Relaxed structures: MoS2

The amount of I in a sheet of MoS2 was varied, by putting it in place of one S atom in cells of 36, 21 and 12 atoms. In each cell the atoms and the in-plane lattice relaxed.

I substituting for S in a sheet of MoS2, 4.17% I, relaxed in r2SCAN (VASP):
36
Lattice="-9.6149 -5.5512 0 9.6149 -5.5512 0 0 0 16.1419" pbc="T T F"
I 0 -9.252 5.982
S -1.634 -6.421 6.539
S 1.634 -6.421 6.539
S -6.346 -3.701 6.539
S 6.346 -3.701 6.539
S -1.635 -0.981 6.539
S 1.635 -0.981 6.539
S -4.803 -6.479 6.557
S 4.803 -6.479 6.557
S -3.205 -3.701 6.563
S 0 -3.695 6.557
S 3.205 -3.701 6.563
Mo 0 -7.329 8.044
Mo -7.949 -4.662 8.044
Mo 7.949 -4.662 8.044
Mo -6.398 -7.405 8.105
Mo -3.202 -7.403 8.087
Mo 3.202 -7.403 8.087
Mo 6.398 -7.405 8.105
Mo -4.799 -4.635 8.105
Mo -1.599 -4.614 8.105
Mo 1.599 -4.614 8.105
Mo 4.799 -4.635 8.105
Mo 0 -1.848 8.087
S 0 -9.252 9.486
S -8.008 -6.462 9.628
S -4.792 -6.485 9.648
S -1.588 -6.479 9.628
S 1.588 -6.479 9.628
S 4.792 -6.485 9.648
S 8.008 -6.462 9.628
S -6.42 -3.712 9.628
S 0 -3.683 9.648
S 6.42 -3.712 9.628
S -3.205 -3.701 9.658
S 3.205 -3.701 9.658

I substituting for S in a sheet of MoS2, 4.17% I, relaxed in LDA (VASP):
36
Lattice="-9.3925 -5.4228 0 9.3925 -5.4228 0 0 0 16.1419" pbc="T T F"
I 0 -9.038 5.984
S -4.691 -6.33 6.548
S -1.59 -6.281 6.523
S 1.59 -6.281 6.523
S 4.691 -6.33 6.548
S -6.21 -3.616 6.523
S -3.131 -3.615 6.547
S 0 -3.609 6.548
S 3.131 -3.615 6.547
S 6.21 -3.616 6.523
S -1.592 -0.948 6.523
S 1.592 -0.948 6.523
Mo -3.119 -7.237 8.086
Mo 0 -7.177 8.053
Mo 3.119 -7.237 8.086
Mo -7.781 -4.546 8.053
Mo -4.69 -4.521 8.103
Mo -1.567 -4.512 8.103
Mo 1.567 -4.512 8.103
Mo 4.69 -4.521 8.103
Mo 7.781 -4.546 8.053
Mo -3.136 -1.812 8.103
Mo 0 -1.794 8.086
Mo 3.136 -1.812 8.103
S 0 -9.038 9.53
S -7.823 -6.31 9.64
S -1.55 -6.331 9.64
S 1.55 -6.331 9.64
S 7.823 -6.31 9.64
S -6.274 -3.627 9.64
S 6.274 -3.627 9.64
S -4.683 -6.334 9.652
S 4.683 -6.334 9.652
S -3.131 -3.615 9.665
S 0 -3.599 9.652
S 3.131 -3.615 9.665

I substituting for S in a sheet of MoS2, 7.14% I, spin-polarized, relaxed in r2SCAN (VASP):
21
Lattice="6.4221 5.5617 0 -8.0277 2.7809 0 0 0 16.1419" pbc="T T F"
I 0 1.854 5.949
S -3.253 1.856 6.567
S -4.767 4.627 6.561
S 4.785 4.596 6.561
S -1.623 4.682 6.561
S 1.628 4.67 6.567
S 0.019 7.378 6.567
Mo -1.659 0.895 8.081
Mo -6.367 3.677 8.081
Mo -3.193 3.707 8.111
Mo 3.202 3.693 8.111
Mo -0.001 3.771 8.081
Mo -1.614 6.504 8.111
Mo 1.606 6.489 8.126
S 0 1.854 9.524
S -3.199 1.849 9.659
S -4.813 4.616 9.652
S -1.591 4.647 9.652
S 1.595 4.627 9.659
S 4.799 4.641 9.652
S -0.002 7.429 9.659

I substituting for S in a sheet of MoS2, 7.14% I, spin-polarized, relaxed in LDA (VASP):
21
Lattice="6.2751 5.4344 0 -7.8438 2.7172 0 0 0 16.1419" pbc="T T F"
I 0 1.811 5.971
S -4.659 4.521 6.547
S 4.676 4.492 6.547
S -1.585 4.573 6.547
S -3.173 1.812 6.555
S 1.587 4.559 6.555
S 0.017 7.215 6.555
Mo -1.602 0.883 8.08
Mo -6.238 3.605 8.08
Mo -3.115 3.621 8.109
Mo 3.125 3.605 8.109
Mo -0.003 3.664 8.08
Mo 1.569 6.34 8.125
Mo -1.578 6.36 8.109
S 0 1.811 9.563
S -3.121 1.803 9.664
S -4.704 4.505 9.656
S -1.549 4.542 9.656
S 1.554 4.518 9.664
S 4.685 4.539 9.656
S -0.001 7.264 9.664

I substituting for S in a sheet of MoS2, 12.5% I, relaxed in r2SCAN (VASP):
12
Lattice="6.4568 0 0 -3.2284 5.5917 0 0 0 16.1419" pbc="T T F"
I 0 1.864 5.997
S 3.228 1.864 6.592
S -1.615 4.66 6.592
S 1.615 4.66 6.592
Mo 1.658 0.907 8.122
Mo 4.799 0.907 8.122
Mo 3.228 3.728 8.121
Mo 0 3.779 8.122
S 0 1.864 9.578
S 3.228 1.854 9.672
S -1.606 4.665 9.672
S 1.606 4.665 9.672

I substituting for S in a sheet of MoS2, 12.5% I, relaxed in LDA (VASP):
12
Lattice="6.3069 0 0 -3.1535 5.4619 0 0 0 16.1419" pbc="T T F"
I 0 1.821 6.024
S 3.153 1.822 6.574
S -1.578 4.551 6.574
S 1.578 4.551 6.574
Mo 1.609 0.892 8.122
Mo 4.698 0.892 8.122
Mo 3.153 3.641 8.115
Mo 0 3.678 8.122
S 0 1.821 9.605
S 3.153 1.812 9.673
S -1.569 4.556 9.673
S 1.569 4.556 9.673

I substituting for S in a sheet of MoS2, 12.5% I, relaxed in PBE (Quantum ESPRESSO):
12
Lattice="6.4498 0 0 -3.2249 5.5857 0 0 0 16.1419" pbc="T T F"
I 0 1.862 5.983
S 3.225 1.863 6.578
S -1.614 4.654 6.578
S 1.614 4.654 6.578
Mo 1.652 0.908 8.123
Mo 4.798 0.908 8.123
Mo 3.225 3.724 8.12
Mo 0 3.769 8.123
S 0 1.862 9.597
S 3.225 1.851 9.683
S -1.603 4.66 9.683
S 1.603 4.66 9.683
